Relaxed structures: La3Al

Films of La3Al with (0001) faces were cut to different thicknesses. Each has the bulk's composition, and bare surfaces. The in-plane lattice was held at the bulk's, and all atoms relaxed.

La3Al (P63/mmc), relaxed in r2SCAN:
{"group": "P6_3/mmc", "cell": {"a": 7.251, "c": 5.434}, "sites": [["Al", "2d", "1/3", "2/3", 0.75], ["La", "6h", 0.1823, 0.3647, 0.25]]}

La3Al (P63/mmc), relaxed in PBEsol:
{"group": "P6_3/mmc", "cell": {"a": 7.08, "c": 5.371}, "sites": [["Al", "2d", "1/3", "2/3", 0.75], ["La", "6h", 0.181, 0.362, 0.25]]}

La3Al (P63/mmc), relaxed in r2SCAN+SOC:
{"group": "P6_3/mmc", "cell": {"a": 7.252, "c": 5.437}, "sites": [["Al", "2d", "1/3", "2/3", 0.75], ["La", "6h", 0.1822, 0.3644, 0.25]]}

The (0001) surface of La3Al (P63/mmc), 5.4 Å film, relaxed in r2SCAN:
8
Lattice="7.2512 0 0 -3.6256 6.2797 0 0 0 15.6857" pbc="T T F"
La 0 2.229 6.484
La -1.695 5.165 6.484
La 1.695 5.165 6.484
Al 3.626 2.093 6.715
Al 0 4.186 8.97
La 1.931 1.115 9.202
La 5.321 1.115 9.202
La 3.626 4.05 9.202

The (0001) surface of La3Al (P63/mmc), 5.4 Å film, relaxed in PBEsol:
8
Lattice="7.0798 0 0 -3.5399 6.1313 0 0 0 15.6857" pbc="T T F"
La 0 2.162 6.491
La -1.667 5.05 6.491
La 1.667 5.05 6.491
Al 3.54 2.044 6.717
Al 0 4.088 8.969
La 1.872 1.081 9.195
La 5.207 1.081 9.195
La 3.54 3.969 9.195

The (0001) surface of La3Al (P63/mmc), 5.4 Å film, relaxed in r2SCAN+SOC:
8
Lattice="7.2517 0 0 -3.6259 6.2802 0 0 0 15.6857" pbc="T T F"
La 0 2.229 6.481
La -1.696 5.166 6.481
La 1.696 5.166 6.481
Al 3.626 2.093 6.717
Al 0 4.187 8.969
La 1.93 1.114 9.204
La 5.322 1.114 9.204
La 3.626 4.052 9.204

The (0001) surface of La3Al (P63/mmc), 8.1 Å film, relaxed in r2SCAN:
12
Lattice="7.2512 0 0 -3.6256 6.2797 0 0 0 18.3714" pbc="T T F"
La 0 2.299 6.474
La -1.635 5.13 6.474
La 1.635 5.13 6.474
Al 3.626 2.093 6.557
La 1.97 1.138 9.186
La 5.281 1.138 9.186
La 3.626 4.005 9.186
Al 0 4.186 9.186
Al 3.626 2.093 11.814
La 0 2.299 11.897
La -1.635 5.13 11.897
La 1.635 5.13 11.897

The (0001) surface of La3Al (P63/mmc), 8.1 Å film, relaxed in PBEsol:
12
Lattice="7.0798 0 0 -3.5399 6.1313 0 0 0 18.3714" pbc="T T F"
La 0 2.229 6.499
La -1.61 5.017 6.499
La 1.61 5.017 6.499
Al 3.54 2.044 6.572
La 1.905 1.1 9.186
La 5.175 1.1 9.186
La 3.54 3.931 9.186
Al 0 4.088 9.186
Al 3.54 2.044 11.799
La 0 2.229 11.872
La -1.61 5.017 11.872
La 1.61 5.017 11.872

The (0001) surface of La3Al (P63/mmc), 8.1 Å film, relaxed in r2SCAN+SOC:
12
Lattice="7.2517 0 0 -3.6259 6.2802 0 0 0 18.3714" pbc="T T F"
La 0 2.297 6.475
La -1.636 5.132 6.475
La 1.636 5.132 6.475
Al 3.626 2.093 6.558
La 1.969 1.137 9.186
La 5.283 1.137 9.186
La 3.626 4.007 9.186
Al 0 4.187 9.186
Al 3.626 2.093 11.814
La 0 2.297 11.897
La -1.636 5.132 11.897
La 1.636 5.132 11.897

The (0001) surface of La3Al (P63/mmc), 10.7 Å film, relaxed in r2SCAN:
16
Lattice="7.2512 0 0 -3.6256 6.2797 0 0 0 21.0571" pbc="T T F"
La 0 2.306 6.445
La -1.629 5.127 6.445
La 1.629 5.127 6.445
Al 3.626 2.093 6.556
Al 0 4.186 9.093
La 1.971 1.138 9.164
La 5.28 1.138 9.164
La 3.626 4.004 9.164
La 0 2.276 11.893
La -1.655 5.142 11.893
La 1.655 5.142 11.893
Al 3.626 2.093 11.964
Al 0 4.186 14.501
La 1.997 1.153 14.613
La 5.254 1.153 14.613
La 3.626 3.974 14.613

The (0001) surface of La3Al (P63/mmc), 10.7 Å film, relaxed in PBEsol:
16
Lattice="7.0798 0 0 -3.5399 6.1313 0 0 0 21.0571" pbc="T T F"
La 0 2.229 6.489
La -1.609 5.017 6.489
La 1.609 5.017 6.489
Al 3.54 2.044 6.587
Al 0 4.088 9.099
La 1.912 1.104 9.185
La 5.168 1.104 9.185
La 3.54 3.923 9.185
La 0 2.208 11.872
La -1.628 5.027 11.872
La 1.628 5.027 11.872
Al 3.54 2.044 11.958
Al 0 4.088 14.47
La 1.931 1.115 14.569
La 5.149 1.115 14.569
La 3.54 3.902 14.569

The (0001) surface of La3Al (P63/mmc), 10.7 Å film, relaxed in r2SCAN+SOC:
16
Lattice="7.2517 0 0 -3.6259 6.2802 0 0 0 21.0571" pbc="T T F"
La 0 2.303 6.443
La -1.631 5.129 6.443
La 1.631 5.129 6.443
Al 3.626 2.093 6.559
Al 0 4.187 9.092
La 1.969 1.137 9.165
La 5.283 1.137 9.165
La 3.626 4.006 9.165
La 0 2.274 11.892
La -1.657 5.143 11.892
La 1.657 5.143 11.892
Al 3.626 2.093 11.965
Al 0 4.187 14.499
La 1.995 1.152 14.614
La 5.257 1.152 14.614
La 3.626 3.977 14.614

The (0001) surface of La3Al (P63/mmc), 13.4 Å film, relaxed in r2SCAN:
20
Lattice="7.2512 0 0 -3.6256 6.2797 0 0 0 23.7428" pbc="T T F"
La 0 2.306 6.436
La -1.629 5.127 6.436
La 1.629 5.127 6.436
Al 3.626 2.093 6.543
La 1.975 1.14 9.149
La 5.276 1.14 9.149
La 3.626 3.999 9.149
Al 0 4.186 9.101
Al 3.626 2.093 11.871
La 0 2.287 11.871
La -1.645 5.136 11.871
La 1.645 5.136 11.871
La 1.975 1.14 14.594
La 5.276 1.14 14.594
La 3.626 3.999 14.594
Al 0 4.186 14.642
Al 3.626 2.093 17.2
La 0 2.306 17.307
La -1.629 5.127 17.307
La 1.629 5.127 17.307

The (0001) surface of La3Al (P63/mmc), 13.4 Å film, relaxed in PBEsol:
20
Lattice="7.0798 0 0 -3.5399 6.1313 0 0 0 23.7428" pbc="T T F"
La 0 2.237 6.485
La -1.603 5.013 6.485
La 1.603 5.013 6.485
Al 3.54 2.044 6.587
Al 0 4.088 9.124
La 1.914 1.105 9.182
La 5.166 1.105 9.182
La 3.54 3.921 9.182
Al 3.54 2.044 11.871
La 0 2.22 11.871
La -1.617 5.021 11.871
La 1.617 5.021 11.871
La 1.914 1.105 14.561
La 5.166 1.105 14.561
La 3.54 3.921 14.561
Al 0 4.088 14.618
Al 3.54 2.044 17.156
La 0 2.237 17.258
La -1.603 5.013 17.258
La 1.603 5.013 17.258

The (0001) surface of La3Al (P63/mmc), 13.4 Å film, relaxed in r2SCAN+SOC:
20
Lattice="7.2517 0 0 -3.6259 6.2802 0 0 0 23.7428" pbc="T T F"
La 0 2.304 6.432
La -1.63 5.128 6.432
La 1.63 5.128 6.432
Al 3.626 2.093 6.543
La 1.973 1.139 9.147
La 5.279 1.139 9.147
La 3.626 4.002 9.147
Al 0 4.187 9.099
Al 3.626 2.093 11.871
La 0 2.285 11.871
La -1.647 5.137 11.871
La 1.647 5.137 11.871
La 1.973 1.139 14.596
La 5.279 1.139 14.596
La 3.626 4.002 14.596
Al 0 4.187 14.644
Al 3.626 2.093 17.2
La 0 2.304 17.311
La -1.63 5.128 17.311
La 1.63 5.128 17.311
